Relaxed structures: Zr2PtPdSi2

In Zr2PtPdSi2, every Pd atom was replaced by Ru or Ir. Each began in the structure of Zr2PtPdSi2, and the atoms and the lattice relaxed within its symmetry.

Zr2PtPdSi2 (Pmn21), relaxed in r2SCAN (VASP):
{"group": "Pmn2_1", "cell": {"a": 3.908, "b": 6.632, "c": 7.586}, "sites": [["Pd", "2a", 0, 0.3929, 0.0634], ["Pt", "2a", 0, 0.8956, 0.4372], ["Si", "2a", 0, 0.0115, 0.1216], ["Si", "2a", 0, 0.5141, 0.3776], ["Zr", "2a", 0, 0.2753, 0.6796], ["Zr", "2a", 0, 0.7741, 0.8206]]}

Zr2PtPdSi2 (Pmn21), relaxed in PBEsol (VASP):
{"group": "Pmn2_1", "cell": {"a": 3.882, "b": 6.578, "c": 7.551}, "sites": [["Pd", "2a", 0, 0.393, 0.0625], ["Pt", "2a", 0, 0.8951, 0.4379], ["Si", "2a", 0, 0.0118, 0.1224], ["Si", "2a", 0, 0.514, 0.3769], ["Zr", "2a", 0, 0.2759, 0.6792], ["Zr", "2a", 0, 0.775, 0.821]]}

Zr2PtPdSi2 (Pmn21), relaxed in LDA (Quantum ESPRESSO):
{"group": "Pmn2_1", "cell": {"a": 3.854, "b": 6.534, "c": 7.497}, "sites": [["Pd", "2a", 0, 0.3932, 0.0625], ["Pt", "2a", 0, 0.8952, 0.438], ["Si", "2a", 0, 0.0117, 0.1224], ["Si", "2a", 0, 0.5138, 0.3769], ["Zr", "2a", 0, 0.276, 0.6791], ["Zr", "2a", 0, 0.7751, 0.8211]]}

Zr2PtRuSi2 (Pmn21), relaxed in PBEsol (VASP):
{"group": "Pmn2_1", "cell": {"a": 3.92, "b": 6.559, "c": 7.424}, "sites": [["Pt", "2a", 0, 0.9024, 0.4351], ["Ru", "2a", 0, 0.395, 0.0659], ["Si", "2a", 0, 0.0234, 0.1189], ["Si", "2a", 0, 0.526, 0.382], ["Zr", "2a", 0, 0.2759, 0.6819], ["Zr", "2a", 0, 0.7614, 0.8161]]}

Zr2PtIrSi2 (Pmn21), relaxed in LDA (Quantum ESPRESSO):
{"group": "Pmn2_1", "cell": {"a": 3.875, "b": 6.526, "c": 7.403}, "sites": [["Ir", "2a", 0, 0.396, 0.0634], ["Pt", "2a", 0, 0.8995, 0.4357], ["Si", "2a", 0, 0.0216, 0.1208], ["Si", "2a", 0, 0.5212, 0.3804], ["Zr", "2a", 0, 0.2747, 0.6784], ["Zr", "2a", 0, 0.768, 0.8213]]}
